Relaxed structures: LaIn

The outermost plane of In on both faces of a (110) film of LaIn was replaced by Ga, Ag or Cd. The film has 10 atoms in its cell. They relaxed, at the in-plane lattice that an earlier step gave it.

A (110) film of LaIn, about 14 Å thick, relaxed in PBEsol (Quantum ESPRESSO):
10
Lattice="3.891 0 0 0 5.5027 0 0 0 24.0161" pbc="T T F"
La 0 2.751 6.374
In 1.945 0 6.574
In 1.945 2.751 9.145
La 0 0 9.335
In 1.945 0 12.008
La 0 2.751 12.008
La 0 0 14.682
In 1.945 2.751 14.871
In 1.945 0 17.442
La 0 2.751 17.642

A (110) film of LaIn, about 14 Å thick, relaxed in r2SCAN (VASP):
10
Lattice="3.891 0 0 0 5.5027 0 0 0 24.0161" pbc="T T F"
La 0 2.751 6.187
In 1.945 0 6.439
In 1.945 2.751 9.039
La 0 0 9.258
In 1.945 0 12.008
La 0 2.751 12.008
La 0 0 14.758
In 1.945 2.751 14.977
In 1.945 0 17.577
La 0 2.751 17.829

A (110) film of LaIn, about 14 Å thick, with Ga for the outermost In, relaxed in PBEsol (Quantum ESPRESSO):
10
Lattice="3.891 0 0 0 5.5027 0 0 0 24.2424" pbc="T T F"
La 0 2.751 6.588
Ga 1.945 0 6.845
In 1.945 2.751 9.329
La 0 0 9.41
In 1.945 0 12.121
La 0 2.751 12.121
La 0 0 14.832
In 1.945 2.751 14.913
Ga 1.945 0 17.398
La 0 2.751 17.654

A (110) film of LaIn, about 14 Å thick, with Ga for the outermost In, relaxed in r2SCAN (VASP):
10
Lattice="3.891 0 0 0 5.5027 0 0 0 24.2424" pbc="T T F"
La 0 2.751 6.415
Ga 1.945 0 6.699
In 1.945 2.751 9.236
La 0 0 9.331
In 1.945 0 12.121
La 0 2.751 12.121
La 0 0 14.911
In 1.945 2.751 15.006
Ga 1.945 0 17.543
La 0 2.751 17.828

A (110) film of LaIn, about 14 Å thick, with Ag for the outermost In, relaxed in PBEsol (Quantum ESPRESSO):
10
Lattice="3.891 0 0 0 5.5027 0 0 0 24.2424" pbc="T T F"
La 0 2.751 6.745
Ag 1.945 0 6.972
In 1.945 2.751 9.329
La 0 0 9.384
In 1.945 0 12.121
La 0 2.751 12.121
La 0 0 14.859
In 1.945 2.751 14.913
Ag 1.945 0 17.271
La 0 2.751 17.497

A (110) film of LaIn, about 14 Å thick, with Ag for the outermost In, relaxed in r2SCAN (VASP):
10
Lattice="3.891 0 0 0 5.5027 0 0 0 24.2424" pbc="T T F"
La 0 2.751 6.601
Ag 1.945 0 6.832
In 1.945 2.751 9.241
La 0 0 9.318
In 1.945 0 12.121
La 0 2.751 12.121
La 0 0 14.924
In 1.945 2.751 15.002
Ag 1.945 0 17.41
La 0 2.751 17.642

A (110) film of LaIn, about 14 Å thick, with Cd for the outermost In, relaxed in PBEsol (Quantum ESPRESSO):
10
Lattice="3.891 0 0 0 5.5027 0 0 0 24.2424" pbc="T T F"
Cd 1.945 0 6.738
La 0 2.751 6.665
In 1.945 2.751 9.315
La 0 0 9.423
In 1.945 0 12.121
La 0 2.751 12.121
La 0 0 14.82
In 1.945 2.751 14.927
Cd 1.945 0 17.504
La 0 2.751 17.578

A (110) film of LaIn, about 14 Å thick, with Cd for the outermost In, relaxed in r2SCAN (VASP):
10
Lattice="3.891 0 0 0 5.5027 0 0 0 24.2424" pbc="T T F"
La 0 2.751 6.454
Cd 1.945 0 6.603
In 1.945 2.751 9.195
La 0 0 9.363
In 1.945 0 12.121
La 0 2.751 12.121
La 0 0 14.879
In 1.945 2.751 15.048
Cd 1.945 0 17.639
La 0 2.751 17.788
